Relaxed structures: HfTiBN

The amount of C in HfTiBN was varied, by putting it in place of one N atom in cells of 28 and 16 atoms. In each cell the atoms and the lattice relaxed.

C substituting for N in HfTiBN (R3m), 14.3% C, relaxed in PBEsol (Quantum ESPRESSO):
{"group": "R3", "cell": {"a": 8.363, "c": 15.836}, "sites": [["B", "3a", 0, 0, 0.4596], ["B", "9b", 0.0478, 0.2384, 0.1265], ["B", "9b", 0.1432, 0.7146, 0.4592], ["C", "3a", 0, 0, 0.9694], ["Hf", "3a", 0, 0, 0.2186], ["Hf", "9b", 0.0478, 0.239, 0.8852], ["Hf", "9b", 0.1424, 0.7137, 0.2183], ["N", "9b", 0.0472, 0.2372, 0.6342], ["N", "9b", 0.1431, 0.7139, 0.9675], ["Ti", "3a", 0, 0, 0.7112], ["Ti", "9b", 0.0474, 0.238, 0.3783], ["Ti", "9b", 0.1421, 0.7145, 0.7112]]}

C substituting for N in HfTiBN (R3m), 25% C, relaxed in PBEsol (Quantum ESPRESSO):
{"group": "R3m", "cell": {"a": 6.326, "c": 15.868}, "sites": [["B", "3a", 0, 0, 0.2453], ["B", "9b", 0.0001, 0.5001, 0.2452], ["C", "3a", 0, 0, 0.755], ["Hf", "3a", 0, 0, 0.0039], ["Hf", "9b", 0.0005, 0.5002, 0.0044], ["N", "9b", 0.0002, 0.5001, 0.7532], ["Ti", "3a", 0, 0, 0.4974], ["Ti", "9b", 0.167, 0.3341, 0.8299]]}
